Magnetic moments of LiVPO5 (Aem2)

The starting structure is Materials Project mp-27055.

VASP relaxed the atoms and the lattice in PBE+U, with PBE PAW potentials (Li_sv, O, P, V_pv), a 520 eV cutoff, Gaussian smearing of 0.05 eV, U = 3.25 eV on V d and 5×4×4 k-points along the computed cell's own vectors. r2SCAN was run once at that geometry, with no U, from the same starting spins. The spins are collinear and spin–orbit coupling is left out, so no moment has an orbital part. An atom's moment is the part within a sphere round it, so the atoms' moments needn't add up to the cell's. In a test, such moments on V to Ni lay typically 0.2 to 0.4 μB from measured ordered moments. In a test, a search of spin orders like the one below ended with antiparallel spins for three in four known antiferromagnets, and with parallel ones for seven in eight ferromagnets.

Computing times, on virtual CPUs of a shared Intel Xeon server
Method | k-points | Work | Runs | Total CPU time
PBE+U (VASP) | 5×4×4 | 1 cell of 16 atoms, relaxed | 4 | 23 min
r2SCAN (VASP) | 5×4×4 | 1 cell of 16 atoms, fixed geometry | 1 | 19 min
A total includes any relaxation, mostly from another method's geometry, and further runs for band edges, spin states, other properties or references, whose cells and meshes can differ.

The PBE+U formation energy is against the pure elements, each relaxed by the same method but with no U on V. It includes the fitted corrections of Wang et al. (2021) that the Materials Project uses: −0.687 eV for each O and −1.700 eV for each V. In a test on known compounds, such values lay typically 0.05 eV per atom from measured enthalpies, and over 0.18 in one case of ten. It doesn't show whether the crystal is stable against other compounds.

The crystal is orthorhombic, Aem2 (No. 39), with a = 4.521 Å, b = 8.863 Å, c = 9.137 Å. These and the sites are of the conventional cell, and the computed one has 16 atoms.

Element | Site | Position | Spin moment in PBE+U (μB) | Spin moment in r2SCAN (μB)
Li | 4c | 0.0131, 1/4, 0.7382 | 0.00 | 0.00
O | 8d | 0.2953, 0.1004, 0.1517 | 0.00 | 0.01
O | 8d | 0.7022, 0.1015, 0.3427 | 0.00 | 0.01
O | 4c | 0.2188, 1/4, 0.5040 | −0.11 | −0.13
P | 4b | 1/2, 0, 0.2472 | 0.00 | 0.00
V | 4c | 0.5830, 1/4, 0.4979 | 1.06 | 1.04

Net spin moment of the 16-atom cell: PBE+U gives 2.00 μB, r2SCAN gives 2.00 μB
Formation energy: PBE+U gives −2.641 eV/atom
Volume: PBE+U gives 11.44 Å³ per atom

In PBE+U the state given has parallel spins, and a gap at the computed k-points. Its spins started with sizes of 3 μB on V. The crystal was first relaxed from a start with parallel spins, and one other pattern of signs was then tried at that geometry. The first state is the one given. The other had antiparallel spins that cancel, and lay within 1 meV per atom of V of it, above or below. So small a difference leaves the true order open. The relaxation kept the symmetry of the atoms and their starting spins. Any distortions of under 0.02 Å were then averaged out.